Relaxed structures: AuTeH

In AuTeH, every Te atom was replaced by S or Se. Each began in the structure of AuTeH, and the atoms and the lattice relaxed within its symmetry.

AuTeH (P-1), relaxed in SCAN+rVV10 (VASP):
{"group": "P-1", "cell": {"a": 3.996, "b": 6.544, "c": 6.603, "alpha": 119.55, "beta": 92.86, "gamma": 104.38}, "sites": [["Au", "1a", 0, 0, 0], ["Au", "1f", 0.5, 0, 0.5], ["H", "2i", 0.0453, 0.5596, 0.0575], ["Te", "2i", 0.3778, 0.7553, 0.7045]]}

AuTeH (P-1), relaxed in HSE06+D3(BJ) (our DFT code):
{"group": "P-1", "cell": {"a": 4.041, "b": 6.176, "c": 6.418, "alpha": 118.1, "beta": 97.04, "gamma": 101.41}, "sites": [["Au", "1a", 0, 0, 0], ["Au", "1f", 0.5, 0, 0.5], ["H", "2i", 0.0484, 0.5597, 0.0596], ["Te", "2i", 0.3639, 0.7345, 0.7058]]}

AuTeH (P-1), relaxed in rev-vdW-DF2 (CP2K):
{"group": "P-1", "cell": {"a": 4.077, "b": 6.634, "c": 6.816, "alpha": 118.86, "beta": 102.72, "gamma": 93.98}, "sites": [["Au", "1a", 0, 0, 0], ["Au", "1e", 0.5, 0.5, 0], ["H", "2i", 0.0408, 0.0532, 0.5606], ["Te", "2i", 0.3769, 0.7029, 0.75]]}

AuSH (P-1), relaxed in r2SCAN+D3(BJ) (our DFT code):
{"group": "P-1", "cell": {"a": 3.492, "b": 6.147, "c": 6.237, "alpha": 116.85, "beta": 105.7, "gamma": 90.02}, "sites": [["Au", "1a", 0, 0, 0], ["Au", "1e", 0.5, 0.5, 0], ["H", "2i", 0.0495, 0.4862, 0.553], ["S", "2i", 0.3942, 0.0784, 0.7811]]}

AuSH (P-1), relaxed in rVV10 (our DFT code) (doubtful: it relaxed to a cell whose proportions differ from the given one's by over 8%):
{"group": "P-1", "cell": {"a": 3.56, "b": 6.204, "c": 6.282, "alpha": 117.85, "beta": 90.33, "gamma": 106.38}, "sites": [["Au", "1a", 0, 0, 0], ["Au", "1f", 0.5, 0, 0.5], ["H", "2i", 0.052, 0.558, 0.4928], ["S", "2i", 0.3896, 0.7741, 0.0751]]}

AuSH (P-1), relaxed in SCAN+rVV10 (VASP):
{"group": "P-1", "cell": {"a": 3.466, "b": 6.115, "c": 6.268, "alpha": 116.02, "beta": 105.37, "gamma": 90.29}, "sites": [["Au", "1a", 0, 0, 0], ["Au", "1e", 0.5, 0.5, 0], ["H", "2i", 0.0471, 0.4848, 0.5522], ["S", "2i", 0.3987, 0.0838, 0.7874]]}

AuSH (P-1), relaxed in HSE06+D3(BJ) (our DFT code):
{"group": "P-1", "cell": {"a": 3.477, "b": 6.077, "c": 6.175, "alpha": 118.95, "beta": 90.25, "gamma": 106.2}, "sites": [["Au", "1a", 0, 0, 0], ["Au", "1f", 0.5, 0, 0.5], ["H", "2i", 0.048, 0.554, 0.4855], ["S", "2i", 0.3906, 0.7747, 0.0704]]}

AuSH (P-1), relaxed in rev-vdW-DF2 (CP2K):
{"group": "P-1", "cell": {"a": 3.521, "b": 6.145, "c": 6.325, "alpha": 115.44, "beta": 105.47, "gamma": 90.33}, "sites": [["Au", "1a", 0, 0, 0], ["Au", "1e", 0.5, 0.5, 0], ["H", "2i", 0.0475, 0.4907, 0.5564], ["S", "2i", 0.3951, 0.0792, 0.7797]]}

AuSeH (P-1), relaxed in SCAN+rVV10 (VASP):
{"group": "P-1", "cell": {"a": 3.645, "b": 6.137, "c": 6.464, "alpha": 65.28, "beta": 74.24, "gamma": 89.44}, "sites": [["Au", "1a", 0, 0, 0], ["Au", "1e", 0.5, 0.5, 0], ["H", "2i", 0.0502, 0.4951, 0.4435], ["Se", "2i", 0.3885, 0.0725, 0.2295]]}

AuSeH (P-1), relaxed in HSE06+D3(BJ) (our DFT code):
{"group": "P-1", "cell": {"a": 3.676, "b": 6.199, "c": 6.236, "alpha": 61.36, "beta": 89.28, "gamma": 73.13}, "sites": [["Au", "1a", 0, 0, 0], ["Au", "1f", 0.5, 0, 0.5], ["H", "2i", 0.0513, 0.4425, 0.4926], ["Se", "2i", 0.3789, 0.2458, 0.0559]]}

AuSeH (P-1), relaxed in rev-vdW-DF2 (CP2K):
{"group": "P-1", "cell": {"a": 3.718, "b": 6.226, "c": 6.53, "alpha": 65.93, "beta": 74.25, "gamma": 89.69}, "sites": [["Au", "1a", 0, 0, 0], ["Au", "1e", 0.5, 0.5, 0], ["H", "2i", 0.0526, 0.501, 0.441], ["Se", "2i", 0.3875, 0.0706, 0.2354]]}
